Relaxed structures: AgCl

In AgCl, one Ag atom in 16 was replaced by Li or Cs. All runs used one cell of 32 atoms, in which the atoms and the lattice relaxed.

Li substituting for Ag in AgCl (Fm-3m), 1 in 16, relaxed in PBEsol (VASP):
{"group": "Im-3m", "cell": {"a": 10.86}, "sites": [["Ag", "6b", 0, 0, 0.5], ["Ag", "24h", 0, 0.2492, 0.2492], ["Cl", "8c", 0.25, 0.25, 0.25], ["Cl", "12d", 0, 0.25, 0.5], ["Cl", "12e", 0, 0, 0.2431], ["Li", "2a", 0, 0, 0]]}

Cs substituting for Ag in AgCl (Fm-3m), 1 in 16, relaxed in PBEsol (VASP):
32
Lattice="-5.6896 5.4867 5.9626 -5.4722 5.4636 -5.722 -5.6383 -5.4123 5.9395" pbc="T T T"
Cl -5.491 5.35 -2.897
Ag -5.24 2.818 -2.54
Ag -8.096 5.319 -2.49
Cl -8.379 2.816 -1.884
Ag -5.811 5.169 -0.244
Ag -2.75 2.374 -0.014
Cl -8.384 6.06 0.025
Cl -5.614 2.623 0.264
Ag -11.215 5.448 0.341
Cl -3.205 -0.091 0.63
Ag -8.335 2.888 0.637
Cl -11.099 2.956 0.779
Cl -8.192 -0.02 0.982
Ag -4.343 1.961 2.361
Ag -9.2 5.237 2.393
Ag -12.425 2.416 2.83
Cl -7.886 3.208 3.117
Cl -8.357 7.613 3.305
Cl -5.633 0.008 3.39
Ag -8.439 0.709 3.468
Cl -11.442 5.73 3.509
Cl -14.282 3.686 3.901
Cl -11.037 2.719 5.125
Cs -5.774 5.304 5.109
Cl -8.537 -0.496 5.694
Ag -8.744 2.477 5.909
Ag -11.492 5.207 6.107
Cl -6.399 2.372 6.539
Ag -13.25 2.981 6.787
Cl -10.872 0.884 7.965
Ag -8.302 0.594 8.181
Ag -10.843 3.318 8.306
